Fe2Co4AlIn (P4/nmm)

This crystal was modelled from FeCo2Ga (Fm-3m) by making a 2 + 2 superlattice of Ga and Al (001) planes, then replacing Ga by In.

How was it computed?
Structure relaxed by r2SCAN in the program VASP. Relaxed separately: PBEsol (VASP) and the machine-learned potential SevenNet-l3i5.

Computing times, on virtual CPUs of a shared Intel Xeon server
Method | k-points | One run
r2SCAN (VASP) | 8×8×3 | not given
r2SCAN (GPAW) | 8×8×3 | 9.2 min on 8 CPUs
PBEsol (VASP) | 8×8×3 | not given
MS-PBEl (VASP) | 8×8×3 | not given
SevenNet-l3i5 | n/a | 1.3 s on 1 CPU
One run is the wall time to compute the 16-atom cell from scratch, at fixed geometry with those k-points, plus any analysis of its bands, orbitals and charges, which differs between methods.

The density of states is a broadened average over interpolated bands, and can be 20% or more from the value at the Fermi level itself. The spins were started parallel, and another order may lie lower.

Where are the atoms?
The crystal is tetragonal (P4/nmm). Its primitive cell in extended XYZ format, in Å:
16
Lattice="4.0775 0 0 0 4.0775 0 0 0 11.7472" pbc="T T T"
Fe 0 0 0.079
Fe 0 0 5.796
Fe 2.039 2.039 2.858
Fe 2.039 2.039 8.888
Co 2.039 0 1.468
Co 2.039 0 7.342
Co 0 2.039 4.233
Co 0 2.039 10.451
Co 0 2.039 1.468
Co 0 2.039 7.342
Co 2.039 0 4.233
Co 2.039 0 10.451
Al 2.039 2.039 0.074
Al 0 0 2.863
In 2.039 2.039 5.795
In 0 0 8.889

What is known of its stability?
At 0 K, SevenNet-l3i5 finds no imaginary vibration in a supercell of 64 atoms.

What does the calculation predict?
Property | Method and value
Formation energy (eV/atom) | r2SCAN gives −0.190, PBEsol gives −0.136, SevenNet-l3i5 gives −0.202
Spin moment per atom (μB) | r2SCAN gives 1.30, PBEsol gives 1.25
Volume per atom (Å³) | r2SCAN gives 12.21, PBEsol gives 11.93, SevenNet-l3i5 gives 12.48
Bulk modulus (GPa) | SevenNet-l3i5 gives 199
Density of states within 0.4 eV of E_F (states/eV per atom) | r2SCAN gives 0.52, PBEsol gives 0.56

It has no band gap in r2SCAN, and the states at the Fermi level are mainly Co d.